Orthorhombic Na2PbGeTe2Se2 from first principles

This crystal was modelled from Na2PbGeSe4 (Cm) by replacing 50% of the Se by Te in an ordered pattern.

Method
The geometry is from r2SCAN (our DFT code, 500 eV cutoff) under symmetry constraints. Single-point runs followed with the hybrid HSE06 (our DFT code). Values from PBEsol (our DFT code) follow a separate relaxation.

Computing times, on virtual CPUs of a shared Intel Xeon server
Method | k-points | One run
r2SCAN (our DFT code) | 5×5×5 | 3.4 min on 1 CPU
PBEsol (our DFT code) | 5×5×5 | 2.2 min on 1 CPU
r2SCAN+rVV10 (our DFT code) | 5×5×5 | 1.9 min on 1 CPU
TASK (GPAW) | 5×5×5 | not given
B1WC (VASP) | 3×3×3 | not given
HSE06 (our DFT code) | 3×3×3 | 3.1 min on 1 CPU
One run is the wall time to compute the 8-atom cell from scratch, at fixed geometry with those k-points, plus any analysis of its bands, orbitals and charges, which differs between methods.

Spin-orbit coupling is left out of the properties listed below, though the crystal holds Pb and Te.

Structure
data_Na2PbGeTe2Se2
_symmetry_space_group_name_H-M 'Fmm2'
_symmetry_Int_Tables_number 42
_cell_length_a 10.407
_cell_length_b 11.226
_cell_length_c 7.813
_cell_angle_alpha 90
_cell_angle_beta 90
_cell_angle_gamma 90
loop_
_atom_site_label
_atom_site_fract_x
_atom_site_fract_y
_atom_site_fract_z
Na1 0.25 0.25 0.2073
Ge1 0 0 0.2809
Te1 0 0.1911 0.4676
Se1 0.1846 0 0.1028
Pb1 0 0 0.8082

Na has 2 Se at 3.00 and 4 Te at 3.27 to 3.37 Å; Ge has 2 Se at 2.37 and 2 Te at 2.59 Å.

Stability
At 0 K, r2SCAN finds no imaginary vibration at the zone centre, though the machine-learned potential PET-MAD-S 1.6 finds a vibration that is very soft or unstable.

Properties
Property | r2SCAN | HSE06 | PBEsol
Band gap (eV) | 1.18 | 1.50 | 0.84
Formation energy (eV/atom) | −0.702 | n/a | −0.558
Volume per atom (Å³) | 28.52 | n/a | 27.14
Bulk modulus (GPa) | n/a | n/a | 25
Harmonic-mean electron mass (m_e) | 0.438 | n/a | 0.481
Harmonic-mean hole mass (m_e) | 0.46 | n/a | n/a

In r2SCAN the gap is indirect; the valence edge is mainly Te p.